Relaxed structures: HfZr2S2Te4

Biaxial strain was applied to HfZr2S2Te4 in the (001) plane. Positive strain is tensile. Indices refer to the conventional cell of the ordered crystal (Cm). The atoms and the rest of the lattice relaxed, so that the only stress is the imposed one.

HfZr2S2Te4 (Cm), -2.4% biaxial strain in the (001) plane, relaxed in r2SCAN+D3(BJ) (VASP):
{"group": "Cm", "cell": {"a": 19.617, "b": 3.785, "c": 6.674, "beta": 91.06}, "sites": [["Hf", "2a", 0.0037, 0, 0.9856], ["S", "2a", 0.1106, 0, 0.7825], ["S", "2a", 0.2737, 0.5, 0.7741], ["Te", "2a", 0.0574, 0.5, 0.2671], ["Te", "2a", 0.2238, 0, 0.2696], ["Te", "2a", 0.3904, 0.5, 0.2524], ["Te", "2a", 0.4446, 0, 0.7153], ["Zr", "2a", 0.1667, 0.5, 0.9793], ["Zr", "2a", 0.3292, 0, 0.9741]]}

HfZr2S2Te4 (Cm), -2.4% biaxial strain in the (001) plane, relaxed in rev-vdW-DF2 (VASP):
{"group": "Cm", "cell": {"a": 19.439, "b": 3.743, "c": 6.645, "beta": 90.8}, "sites": [["Hf", "2a", 0.0038, 0, 0.9864], ["S", "2a", 0.1105, 0, 0.7748], ["S", "2a", 0.2743, 0.5, 0.7671], ["Te", "2a", 0.0578, 0.5, 0.2747], ["Te", "2a", 0.2233, 0, 0.2753], ["Te", "2a", 0.3897, 0.5, 0.26], ["Te", "2a", 0.4447, 0, 0.71], ["Zr", "2a", 0.1668, 0.5, 0.9773], ["Zr", "2a", 0.3292, 0, 0.9744]]}

HfZr2S2Te4 (Cm), -1.2% biaxial strain in the (001) plane, relaxed in r2SCAN+D3(BJ) (VASP):
{"group": "Cm", "cell": {"a": 19.858, "b": 3.831, "c": 6.63, "beta": 91.11}, "sites": [["Hf", "2a", 0.0039, 0, 0.9857], ["S", "2a", 0.1106, 0, 0.7845], ["S", "2a", 0.2735, 0.5, 0.7759], ["Te", "2a", 0.0574, 0.5, 0.266], ["Te", "2a", 0.2238, 0, 0.2682], ["Te", "2a", 0.3905, 0.5, 0.2504], ["Te", "2a", 0.4446, 0, 0.717], ["Zr", "2a", 0.1667, 0.5, 0.9787], ["Zr", "2a", 0.329, 0, 0.9736]]}

HfZr2S2Te4 (Cm), -1.2% biaxial strain in the (001) plane, relaxed in rev-vdW-DF2 (VASP):
{"group": "Cm", "cell": {"a": 19.678, "b": 3.789, "c": 6.603, "beta": 90.91}, "sites": [["Hf", "2a", 0.004, 0, 0.9863], ["S", "2a", 0.1105, 0, 0.7771], ["S", "2a", 0.2741, 0.5, 0.7691], ["Te", "2a", 0.0579, 0.5, 0.2733], ["Te", "2a", 0.2233, 0, 0.2739], ["Te", "2a", 0.3899, 0.5, 0.2578], ["Te", "2a", 0.4446, 0, 0.7117], ["Zr", "2a", 0.1668, 0.5, 0.9767], ["Zr", "2a", 0.3289, 0, 0.9739]]}

HfZr2S2Te4 (Cm), +1.2% biaxial strain in the (001) plane, relaxed in r2SCAN+D3(BJ) (VASP):
{"group": "Cm", "cell": {"a": 20.34, "b": 3.924, "c": 6.541, "beta": 91.14}, "sites": [["Hf", "2a", 0.0045, 0, 0.9859], ["S", "2a", 0.1107, 0, 0.7886], ["S", "2a", 0.2733, 0.5, 0.7795], ["Te", "2a", 0.0575, 0.5, 0.2639], ["Te", "2a", 0.2234, 0, 0.2653], ["Te", "2a", 0.3904, 0.5, 0.2463], ["Te", "2a", 0.4448, 0, 0.7207], ["Zr", "2a", 0.1668, 0.5, 0.9772], ["Zr", "2a", 0.3287, 0, 0.9725]]}

HfZr2S2Te4 (Cm), +1.2% biaxial strain in the (001) plane, relaxed in rev-vdW-DF2 (VASP):
{"group": "Cm", "cell": {"a": 20.156, "b": 3.881, "c": 6.512, "beta": 90.98}, "sites": [["Hf", "2a", 0.0044, 0, 0.9861], ["S", "2a", 0.1107, 0, 0.7814], ["S", "2a", 0.2738, 0.5, 0.773], ["Te", "2a", 0.058, 0.5, 0.271], ["Te", "2a", 0.2232, 0, 0.2714], ["Te", "2a", 0.3901, 0.5, 0.2536], ["Te", "2a", 0.4446, 0, 0.7151], ["Zr", "2a", 0.1668, 0.5, 0.9754], ["Zr", "2a", 0.3283, 0, 0.973]]}

HfZr2S2Te4 (Cm), +2.4% biaxial strain in the (001) plane, relaxed in r2SCAN+D3(BJ) (VASP):
{"group": "Cm", "cell": {"a": 20.581, "b": 3.971, "c": 6.495, "beta": 91.15}, "sites": [["Hf", "2a", 0.0048, 0, 0.9858], ["S", "2a", 0.1107, 0, 0.7905], ["S", "2a", 0.2732, 0.5, 0.7813], ["Te", "2a", 0.0576, 0.5, 0.2631], ["Te", "2a", 0.2232, 0, 0.2641], ["Te", "2a", 0.3903, 0.5, 0.2443], ["Te", "2a", 0.4449, 0, 0.7226], ["Zr", "2a", 0.1668, 0.5, 0.9762], ["Zr", "2a", 0.3284, 0, 0.9721]]}

HfZr2S2Te4 (Cm), +2.4% biaxial strain in the (001) plane, relaxed in rev-vdW-DF2 (VASP):
{"group": "Cm", "cell": {"a": 20.395, "b": 3.927, "c": 6.464, "beta": 91.07}, "sites": [["Hf", "2a", 0.0047, 0, 0.9859], ["S", "2a", 0.1108, 0, 0.7835], ["S", "2a", 0.2736, 0.5, 0.7749], ["Te", "2a", 0.0581, 0.5, 0.2701], ["Te", "2a", 0.2232, 0, 0.2702], ["Te", "2a", 0.3902, 0.5, 0.2515], ["Te", "2a", 0.4446, 0, 0.7169], ["Zr", "2a", 0.1668, 0.5, 0.9747], ["Zr", "2a", 0.328, 0, 0.9723]]}

HfZr2S2Te4 (Cm), +2.4% biaxial strain in the (001) plane, other dimensions held, relaxed in r2SCAN+D3(BJ) (VASP):
{"group": "Cm", "cell": {"a": 20.582, "b": 3.971, "c": 6.584, "beta": 91.17}, "sites": [["Hf", "2a", 0.0047, 0, 0.9849], ["S", "2a", 0.1108, 0, 0.7935], ["S", "2a", 0.2732, 0.5, 0.7848], ["Te", "2a", 0.0573, 0.5, 0.2593], ["Te", "2a", 0.2234, 0, 0.2614], ["Te", "2a", 0.3906, 0.5, 0.2416], ["Te", "2a", 0.4448, 0, 0.7244], ["Zr", "2a", 0.1668, 0.5, 0.9774], ["Zr", "2a", 0.3286, 0, 0.9727]]}

HfZr2S2Te4 (Cm), +2.4% biaxial strain in the (001) plane, other dimensions held, relaxed in rev-vdW-DF2 (VASP):
{"group": "Cm", "cell": {"a": 20.395, "b": 3.927, "c": 6.558, "beta": 90.95}, "sites": [["Hf", "2a", 0.0046, 0, 0.985], ["S", "2a", 0.111, 0, 0.7868], ["S", "2a", 0.2738, 0.5, 0.7789], ["Te", "2a", 0.0576, 0.5, 0.2659], ["Te", "2a", 0.2231, 0, 0.2672], ["Te", "2a", 0.3903, 0.5, 0.2488], ["Te", "2a", 0.4446, 0, 0.7188], ["Zr", "2a", 0.1668, 0.5, 0.9757], ["Zr", "2a", 0.3282, 0, 0.9731]]}
